Crystal record: In2AlGa3Sb2As4 (C2)

In2AlGa3Sb2As4 was built from InAl2PAs2 (Imm2; itself made from AlAs by substitution) by replacing P by Sb, then replacing 75% of the Al by Ga in an ordered pattern.

Method
Structure relaxed by r2SCAN in the program VASP. Also run on that structure: the hybrid HSE06 (VASP). Relaxed separately: PBEsol (GPAW).

Computing times, on virtual CPUs of a shared Intel Xeon server
Method | k-points | One run
r2SCAN (VASP) | 4×4×4 | not given
r2SCAN (GPAW) | 4×4×4 | 8.1 min on 8 CPUs
PBEsol (GPAW) | 4×4×4 | 3.3 min on 4 CPUs
HSE06 (VASP) | 3×2×3 | not given
One run is the wall time to compute the 12-atom cell from scratch, at fixed geometry with those k-points, plus any analysis of its bands, orbitals and charges, which differs between methods.

Structure
data_In2AlGa3Sb2As4
_symmetry_space_group_name_H-M 'C2'
_symmetry_Int_Tables_number 5
_cell_length_a 5.963
_cell_length_b 17.995
_cell_length_c 5.961
_cell_angle_alpha 90
_cell_angle_beta 90.38
_cell_angle_gamma 90
loop_
_atom_site_label
_atom_site_fract_x
_atom_site_fract_y
_atom_site_fract_z
Ga1 0 0.0039 0
Ga2 0 0.5039 0.5
Ga3 0 0.6558 0
Al1 0 0.154 0.5
Sb1 0.2493 0.2415 0.2504
As1 0.2493 0.5791 0.2493
As2 0.2502 0.4288 0.7496
In1 0 0.8416 0.5
In2 0 0.3419 0

Properties
Band gap (eV): r2SCAN gives 0.30, HSE06 gives 0.63, PBEsol gives 0.00
Formation energy (eV/atom): r2SCAN gives −0.336, PBEsol gives −0.193
Volume per atom (Å³): r2SCAN gives 26.65, PBEsol gives 26.53
Harmonic-mean electron mass (m_e): r2SCAN gives 0.033
Harmonic-mean hole mass (m_e): r2SCAN gives 0.07

In r2SCAN the gap is direct in this ordered cell; the valence edge is mainly Sb p and As p; the conduction edge is mainly As s and Ga s.

Stability
At 0 K, the machine-learned potential PET-OMAD-S+D3(BJ) finds no imaginary vibration in a supercell of 48 atoms. Its r2SCAN energy of mixing from InAl2SbAs2 and InGa2SbAs2 in the Imm2 structure is +8 meV/atom.